Relaxed structures: YRu2BP

In YRu2BP, every Y atom was replaced by Sc, Ce, Dy or Lu. Each began in the structure of YRu2BP, and the atoms and the lattice relaxed within its symmetry.

YRu2BP (Cmcm), relaxed in PBEsol (our DFT code):
{"group": "Cmcm", "cell": {"a": 3.828, "b": 10.939, "c": 7.016}, "sites": [["B", "4a", 0, 0, 0], ["P", "4c", 0, 0.2691, 0.25], ["Ru", "8f", 0, 0.1713, 0.5591], ["Y", "4c", 0, 0.4523, 0.75]]}

YRu2BP (Cmcm), relaxed in LDA (VASP):
{"group": "Cmcm", "cell": {"a": 3.811, "b": 10.894, "c": 6.981}, "sites": [["B", "4a", 0, 0, 0], ["P", "4c", 0, 0.2691, 0.25], ["Ru", "8f", 0, 0.1715, 0.5594], ["Y", "4c", 0, 0.4523, 0.75]]}

YRu2BP (Cmcm), relaxed in SCAN+rVV10 (VASP):
{"group": "Cmcm", "cell": {"a": 3.853, "b": 10.957, "c": 7.014}, "sites": [["B", "4a", 0, 0, 0], ["P", "4c", 0, 0.2683, 0.25], ["Ru", "8f", 0, 0.1714, 0.5586], ["Y", "4c", 0, 0.4523, 0.75]]}

YRu2BP (Cmcm), relaxed in HSE06 (our DFT code):
{"group": "Cmcm", "cell": {"a": 3.85, "b": 10.903, "c": 7.02}, "sites": [["B", "4a", 0, 0, 0], ["P", "4c", 0, 0.268, 0.25], ["Ru", "8f", 0, 0.1707, 0.558], ["Y", "4c", 0, 0.4519, 0.75]]}

YRu2BP (Cmcm), relaxed in HISS (our DFT code):
{"group": "Cmcm", "cell": {"a": 3.844, "b": 10.845, "c": 7.0}, "sites": [["B", "4a", 0, 0, 0], ["P", "4c", 0, 0.2672, 0.25], ["Ru", "8f", 0, 0.1707, 0.5578], ["Y", "4c", 0, 0.4519, 0.75]]}

YRu2BP (Cmcm), relaxed in AM05 (SIESTA):
{"group": "Cmcm", "cell": {"a": 3.82, "b": 10.951, "c": 7.025}, "sites": [["B", "4a", 0, 0, 0], ["P", "4c", 0, 0.2688, 0.25], ["Ru", "8f", 0, 0.1716, 0.5594], ["Y", "4c", 0, 0.4525, 0.75]]}

ScRu2BP (Cmcm), relaxed in r2SCAN (our DFT code):
{"group": "Cmcm", "cell": {"a": 3.695, "b": 11.092, "c": 6.917}, "sites": [["B", "4a", 0, 0, 0], ["P", "4c", 0, 0.2668, 0.25], ["Ru", "8f", 0, 0.1679, 0.5557], ["Sc", "4c", 0, 0.4581, 0.75]]}

ScRu2BP (Cmcm), relaxed in HSE06 (our DFT code):
{"group": "Cmcm", "cell": {"a": 3.676, "b": 11.018, "c": 6.888}, "sites": [["B", "4a", 0, 0, 0], ["P", "4c", 0, 0.2667, 0.25], ["Ru", "8f", 0, 0.1678, 0.5555], ["Sc", "4c", 0, 0.4567, 0.75]]}

ScRu2BP (Cmcm), relaxed in HISS (our DFT code):
{"group": "Cmcm", "cell": {"a": 3.665, "b": 10.957, "c": 6.869}, "sites": [["B", "4a", 0, 0, 0], ["P", "4c", 0, 0.2661, 0.25], ["Ru", "8f", 0, 0.1677, 0.5554], ["Sc", "4c", 0, 0.4563, 0.75]]}

CeRu2BP (Cmcm), relaxed in r2SCAN (our DFT code):
{"group": "Cmcm", "cell": {"a": 3.94, "b": 11.041, "c": 7.066}, "sites": [["B", "4a", 0, 0, 0], ["Ce", "4c", 0, 0.448, 0.75], ["P", "4c", 0, 0.2722, 0.25], ["Ru", "8f", 0, 0.1712, 0.5576]]}

CeRu2BP (Cmcm), relaxed in HSE06 (our DFT code):
{"group": "Cmcm", "cell": {"a": 3.897, "b": 10.973, "c": 7.003}, "sites": [["B", "4a", 0, 0, 0], ["Ce", "4c", 0, 0.4472, 0.75], ["P", "4c", 0, 0.2711, 0.25], ["Ru", "8f", 0, 0.1704, 0.5571]]}

CeRu2BP (Cmcm), relaxed in HISS (our DFT code):
{"group": "Cmcm", "cell": {"a": 3.885, "b": 10.925, "c": 6.977}, "sites": [["B", "4a", 0, 0, 0], ["Ce", "4c", 0, 0.4469, 0.75], ["P", "4c", 0, 0.2707, 0.25], ["Ru", "8f", 0, 0.17, 0.5566]]}

DyRu2BP (Cmcm), spin-polarized, relaxed in r2SCAN (our DFT code):
{"group": "Cmcm", "cell": {"a": 3.857, "b": 11.016, "c": 7.051}, "sites": [["B", "4a", 0, 0, 0], ["Dy", "4c", 0, 0.4517, 0.75], ["P", "4c", 0, 0.2702, 0.25], ["Ru", "8f", 0, 0.1706, 0.5573]]}

DyRu2BP (Cmcm), spin-polarized, relaxed in HSE06 (our DFT code):
{"group": "Cmcm", "cell": {"a": 3.851, "b": 10.912, "c": 7.018}, "sites": [["B", "4a", 0, 0, 0], ["Dy", "4c", 0, 0.4517, 0.75], ["P", "4c", 0, 0.2681, 0.25], ["Ru", "8f", 0, 0.1707, 0.5581]]}

DyRu2BP (Cmcm), spin-polarized, relaxed in HISS (our DFT code):
{"group": "Cmcm", "cell": {"a": 3.849, "b": 10.84, "c": 6.997}, "sites": [["B", "4a", 0, 0, 0], ["Dy", "4c", 0, 0.4524, 0.75], ["P", "4c", 0, 0.2675, 0.25], ["Ru", "8f", 0, 0.1709, 0.5578]]}

LuRu2BP (Cmcm), relaxed in LDA (VASP):
{"group": "Cmcm", "cell": {"a": 3.733, "b": 10.947, "c": 6.927}, "sites": [["B", "4a", 0, 0, 0], ["Lu", "4c", 0, 0.454, 0.75], ["P", "4c", 0, 0.268, 0.25], ["Ru", "8f", 0, 0.1702, 0.5582]]}

LuRu2BP (Cmcm), relaxed in r2SCAN (our DFT code):
{"group": "Cmcm", "cell": {"a": 3.779, "b": 11.028, "c": 7.003}, "sites": [["B", "4a", 0, 0, 0], ["Lu", "4c", 0, 0.4547, 0.75], ["P", "4c", 0, 0.2677, 0.25], ["Ru", "8f", 0, 0.1694, 0.557]]}

LuRu2BP (Cmcm), relaxed in SCAN+rVV10 (VASP):
{"group": "Cmcm", "cell": {"a": 3.757, "b": 11.018, "c": 6.944}, "sites": [["B", "4a", 0, 0, 0], ["Lu", "4c", 0, 0.4539, 0.75], ["P", "4c", 0, 0.2676, 0.25], ["Ru", "8f", 0, 0.1699, 0.5572]]}

LuRu2BP (Cmcm), relaxed in HSE06 (our DFT code):
{"group": "Cmcm", "cell": {"a": 3.782, "b": 10.943, "c": 6.978}, "sites": [["B", "4a", 0, 0, 0], ["Lu", "4c", 0, 0.4533, 0.75], ["P", "4c", 0, 0.2675, 0.25], ["Ru", "8f", 0, 0.1696, 0.557]]}

LuRu2BP (Cmcm), relaxed in HISS (our DFT code):
{"group": "Cmcm", "cell": {"a": 3.776, "b": 10.877, "c": 6.952}, "sites": [["B", "4a", 0, 0, 0], ["Lu", "4c", 0, 0.4531, 0.75], ["P", "4c", 0, 0.2669, 0.25], ["Ru", "8f", 0, 0.1697, 0.5568]]}

LuRu2BP (Cmcm), relaxed in AM05 (SIESTA):
{"group": "Cmcm", "cell": {"a": 3.738, "b": 11.013, "c": 6.969}, "sites": [["B", "4a", 0, 0, 0], ["Lu", "4c", 0, 0.4542, 0.75], ["P", "4c", 0, 0.2677, 0.25], ["Ru", "8f", 0, 0.1702, 0.5582]]}

ScRu2BP (Cmcm), held on the lattice of YRu2BP, relaxed in PBEsol (our DFT code):
{"group": "Cmcm", "cell": {"a": 3.828, "b": 10.939, "c": 7.016}, "sites": [["B", "4a", 0, 0, 0], ["P", "4c", 0, 0.2681, 0.25], ["Ru", "8f", 0, 0.1708, 0.5579], ["Sc", "4c", 0, 0.458, 0.75]]}

ScRu2BP (Cmcm), held on the lattice of YRu2BP, relaxed in r2SCAN (our DFT code):
{"group": "Cmcm", "cell": {"a": 3.863, "b": 10.979, "c": 7.063}, "sites": [["B", "4a", 0, 0, 0], ["P", "4c", 0, 0.2674, 0.25], ["Ru", "8f", 0, 0.1703, 0.5567], ["Sc", "4c", 0, 0.4594, 0.75]]}

ScRu2BP (Cmcm), held on the lattice of YRu2BP, relaxed in HSE06 (our DFT code):
{"group": "Cmcm", "cell": {"a": 3.849, "b": 10.903, "c": 7.021}, "sites": [["B", "4a", 0, 0, 0], ["P", "4c", 0, 0.2665, 0.25], ["Ru", "8f", 0, 0.1702, 0.5565], ["Sc", "4c", 0, 0.4572, 0.75]]}

ScRu2BP (Cmcm), held on the lattice of YRu2BP, relaxed in HISS (our DFT code):
{"group": "Cmcm", "cell": {"a": 3.844, "b": 10.846, "c": 6.999}, "sites": [["B", "4a", 0, 0, 0], ["P", "4c", 0, 0.2657, 0.25], ["Ru", "8f", 0, 0.1701, 0.556], ["Sc", "4c", 0, 0.4572, 0.75]]}
